Relaxed structures: Hf2ZrS4Se2

Sheets with different numbers of (001) layers were taken from layered Hf2ZrS4Se2, stacked as in the bulk. Indices refer to the conventional cell of the ordered crystal (C2). On the hexagonal axes of the simpler crystal in which S and Se aren't told apart, (001) is of the type {0001}. Each sheet stands free in vacuum, and its atoms and in-plane lattice relaxed.

Hf2ZrS4Se2 (C2), relaxed in rVV10 (our DFT code):
{"group": "C2", "cell": {"a": 6.443, "b": 11.154, "c": 6.01, "beta": 90.89}, "sites": [["Hf", "2a", 0, 0.0002, 0], ["Hf", "2a", 0, 0.6705, 0], ["S", "4c", 0.1686, 0.8343, 0.2397], ["S", "4c", 0.1726, 0.1642, 0.239], ["Se", "4c", 0.1697, 0.5008, 0.2706], ["Zr", "2a", 0, 0.3305, 0]]}

Hf2ZrS4Se2 (C2), relaxed in r2SCAN+D3(BJ) (our DFT code):
{"group": "C2", "cell": {"a": 6.379, "b": 11.042, "c": 6.024, "beta": 90.75}, "sites": [["Hf", "2a", 0, 0.0001, 0], ["Hf", "2a", 0, 0.6702, 0], ["S", "4c", 0.1677, 0.8344, 0.236], ["S", "4c", 0.1722, 0.1641, 0.2354], ["Se", "4c", 0.1693, 0.5011, 0.2648], ["Zr", "2a", 0, 0.3305, 0]]}

A sheet of Hf2ZrS4Se2 (C2), 1 layer, relaxed in HSE06+D3 (VASP):
9
Lattice="6.3633 0.0007 0 -3.1783 5.5127 0 0 0 16.253" pbc="T T F"
Se 1.054 1.851 6.521
S -2.126 3.691 6.713
S 1.081 5.481 6.715
Hf 6.362 0.001 8.126
Zr 3.208 1.823 8.126
Hf -0.03 3.694 8.126
S -1.023 1.838 9.538
S -1.074 5.511 9.54
Se 2.108 3.675 9.732

A sheet of Hf2ZrS4Se2 (C2), 1 layer, relaxed in rVV10 (our DFT code):
9
Lattice="6.4447 0.001 0 -3.2187 5.5834 0 0 0 16.253" pbc="T T F"
Se 1.072 1.875 6.49
S 4.29 3.737 6.695
S 1.096 5.552 6.698
Hf 6.442 0.002 8.126
Zr 3.248 1.848 8.126
Hf -0.032 3.742 8.126
S 2.132 0.001 9.558
S -1.037 1.861 9.555
Se 2.137 3.718 9.763

A sheet of Hf2ZrS4Se2 (C2), 1 layer, relaxed in r2SCAN+D3(BJ) (our DFT code):
9
Lattice="6.3884 0.0009 0 -3.1906 5.5346 0 0 0 16.253" pbc="T T F"
Se 1.059 1.858 6.521
S -2.134 3.705 6.711
S 1.086 5.503 6.714
Hf 6.386 0.002 8.126
Zr 3.22 1.831 8.126
Hf -0.03 3.709 8.126
S -1.027 1.845 9.539
S -1.078 5.533 9.542
Se 2.118 3.69 9.732

A sheet of Hf2ZrS4Se2 (C2), 2 layers, relaxed in HSE06+D3 (VASP):
18
Lattice="6.3587 0.0004 0 -3.1762 5.5086 0 0 0 22.2629" pbc="T T F"
Se 1.052 1.846 6.417
S 4.233 3.684 6.607
S 1.077 5.474 6.61
Zr 3.204 1.817 8.025
Hf -0.033 3.687 8.023
Hf 3.18 5.507 8.02
S -1.026 1.833 9.435
S -1.076 5.502 9.438
Se 2.106 3.671 9.621
Se 1.009 1.772 12.642
S 4.192 3.614 12.825
S 1.037 5.403 12.828
Zr 3.163 1.747 14.238
Hf -0.073 3.617 14.24
Hf 3.138 5.434 14.243
S 5.292 1.763 15.653
S -1.116 5.432 15.655
Se 2.063 3.597 15.846

A sheet of Hf2ZrS4Se2 (C2), 2 layers, relaxed in rVV10 (our DFT code):
18
Lattice="6.4421 0.0006 0 -3.2177 5.5809 0 0 0 22.2629" pbc="T T F"
Se 1.069 1.87 6.479
S 4.286 3.728 6.683
S 1.09 5.545 6.686
Zr 3.244 1.839 8.12
Hf -0.037 3.735 8.118
Hf 3.22 5.579 8.11
S -1.042 1.854 9.552
S -1.09 5.574 9.556
Se 2.136 3.716 9.743
Se 1.026 1.795 12.52
S 4.248 3.662 12.707
S 1.052 5.478 12.711
Zr 3.206 1.773 14.142
Hf -0.076 3.668 14.145
Hf 3.178 5.507 14.153
S 5.361 1.788 15.577
S -1.127 5.507 15.58
Se 2.093 3.641 15.784

A sheet of Hf2ZrS4Se2 (C2), 2 layers, relaxed in r2SCAN+D3(BJ) (our DFT code):
18
Lattice="6.3822 0.0005 0 -3.1879 5.529 0 0 0 22.2629" pbc="T T F"
Se 1.055 1.851 6.504
S 4.247 3.695 6.694
S 1.08 5.492 6.697
Zr 3.214 1.822 8.115
Hf -0.035 3.699 8.111
Hf 3.19 5.526 8.106
S -1.031 1.837 9.527
S -1.081 5.519 9.531
Se 2.113 3.684 9.706
Se 1.013 1.779 12.557
S 4.21 3.631 12.732
S 1.042 5.427 12.736
Zr 3.176 1.756 14.148
Hf -0.073 3.633 14.152
Hf 3.15 5.456 14.157
S 5.312 1.772 15.566
S -1.118 5.454 15.569
Se 2.073 3.612 15.758

A sheet of Hf2ZrS4Se2 (C2), 3 layers, relaxed in HSE06+D3 (VASP):
27
Lattice="6.3566 0.0002 0 -3.1753 5.5067 0 0 0 28.2728" pbc="T T F"
Se 1.049 1.84 6.399
S 4.228 3.678 6.589
S 1.074 5.467 6.592
Zr 3.201 1.811 8.007
Hf -0.036 3.681 8.004
Hf 3.176 5.5 8
S -1.028 1.827 9.416
S -1.079 5.494 9.419
Se 2.102 3.665 9.6
Se 1.007 1.768 12.542
S 4.189 3.609 12.722
S 1.033 5.399 12.724
Zr 3.161 1.741 14.136
Hf -0.077 3.612 14.136
Hf 3.135 5.429 14.136
S 5.286 1.758 15.548
S -1.118 5.425 15.551
Se 2.062 3.594 15.731
Se 0.966 1.698 18.672
S 4.148 3.539 18.854
S 0.994 5.328 18.857
Zr 3.12 1.672 20.265
Hf -0.116 3.542 20.269
Hf 3.094 5.358 20.272
S 5.247 1.688 21.681
S -1.158 5.356 21.684
Se 2.02 3.522 21.874

A sheet of Hf2ZrS4Se2 (C2), 3 layers, relaxed in rVV10 (our DFT code):
27
Lattice="6.4425 0.0004 0 -3.2181 5.5812 0 0 0 28.2728" pbc="T T F"
Se 1.068 1.867 6.49
S 4.285 3.725 6.694
S 1.088 5.543 6.697
Zr 3.243 1.837 8.132
Hf -0.039 3.732 8.128
Hf 3.219 5.577 8.121
S -1.044 1.851 9.563
S -1.091 5.571 9.567
Se 2.135 3.714 9.754
Se 1.023 1.791 12.51
S 4.246 3.655 12.697
S 1.047 5.474 12.7
Zr 3.203 1.765 14.136
Hf -0.081 3.663 14.136
Hf 3.176 5.503 14.136
S 5.356 1.781 15.572
S -1.131 5.499 15.576
Se 2.092 3.641 15.762
Se 0.981 1.718 18.519
S 4.203 3.585 18.706
S 1.007 5.401 18.71
Zr 3.161 1.696 20.141
Hf -0.12 3.591 20.145
Hf 3.133 5.43 20.152
S 5.317 1.711 21.576
S -1.172 5.43 21.579
Se 2.048 3.564 21.783

A sheet of Hf2ZrS4Se2 (C2), 3 layers, relaxed in r2SCAN+D3(BJ) (our DFT code):
27
Lattice="6.38 0.0003 0 -3.187 5.5271 0 0 0 28.2728" pbc="T T F"
Se 1.052 1.846 6.499
S 4.244 3.69 6.689
S 1.077 5.486 6.691
Zr 3.211 1.817 8.11
Hf -0.037 3.693 8.106
Hf 3.187 5.52 8.102
S -1.034 1.832 9.523
S -1.083 5.513 9.526
Se 2.11 3.678 9.701
Se 1.01 1.773 12.542
S 4.206 3.622 12.716
S 1.037 5.42 12.72
Zr 3.172 1.748 14.136
Hf -0.078 3.626 14.136
Hf 3.146 5.449 14.136
S 5.305 1.764 15.553
S -1.122 5.444 15.557
Se 2.07 3.608 15.731
Se 0.97 1.704 18.571
S 4.166 3.554 18.747
S 0.998 5.35 18.75
Zr 3.132 1.681 20.163
Hf -0.116 3.557 20.167
Hf 3.105 5.379 20.171
S 5.267 1.696 21.581
S -1.161 5.377 21.584
Se 2.029 3.536 21.774
